Monoclinic Na2AlScTe4 from first principles

This crystal was modelled from Na2YBiTe4 (P2/m) by replacing Bi by Sc, then replacing Y by Al.

Method
VASP relaxed the cell in PBEsol, with PBE PAW potentials (Na_pv, Al, Sc_sv, Te), a 500 eV cutoff, Gaussian smearing of 0.02 eV, at least 30 steps in each loop of a response to a field. A copy was also relaxed with the hybrid HSE06 (VASP) and the machine-learned potential PET-OMat-S.

Computing times, on virtual CPUs of a shared Intel Xeon server
Method | k-points | One run
PBEsol (VASP) | 4×6×4 | 2.8 min on 1 CPU
r2SCAN (VASP) | 4×6×4 | 2.9 min on 2 CPUs
mBEEF (VASP) | 4×6×4 | 4.9 min on 2 CPUs
HSE06 (VASP) | 2×4×2 | 3.3 min on 16 CPUs
PET-OMat-S | n/a | under 1 s on 1 CPU
One run is the wall time to compute the 8-atom cell from scratch, at fixed geometry with those k-points, plus any analysis of its bands, orbitals and charges, which differs between methods. Semilocal runs correct the energies, forces and stresses of HSE06 (VASP) for a coarse k-mesh, and a single run's time leaves them out.

Spin-orbit coupling is left out of the properties listed below, though the crystal holds Te. The HSE06 k-mesh is coarse, which can put its gap about 0.1 eV off.

Structure
The crystal is monoclinic (P2/m). Its primitive cell in JSON:
{"lattice_angstrom": [[7.2282, 0.0, 0.0227], [0.0, 4.0708, 0.0], [-2.3554, 0.0, 7.4663]], "species": ["Na", "Na", "Al", "Te", "Te", "Te", "Te", "Sc"], "fractional": [[0.0, 0.0, 0.0], [0.5, 0.5, 0.0], [0.0, 0.5, 0.5], [0.2267, 0.0, 0.7092], [0.7733, 0.0, 0.2908], [0.2537, 0.5, 0.2828], [0.7463, 0.5, 0.7172], [0.5, 0.0, 0.5]]}

Properties
Property | PBEsol | HSE06 | PET-OMat-S
Band gap (eV) | 0.00 | 0.61 | n/a
Formation energy (eV/atom) | −0.874 | −1.048 | −0.887
Volume per atom (Å³) | 27.49 | 28.16 | 28.74
Bulk modulus (GPa) | 36 | n/a | 33
Shear modulus (GPa) | 20 | n/a | 19
Debye temperature from elasticity (K) | 226 | n/a | 221

It has no band gap in PBEsol.

Stability
At 0 K, PBEsol finds no imaginary vibration at the zone centre.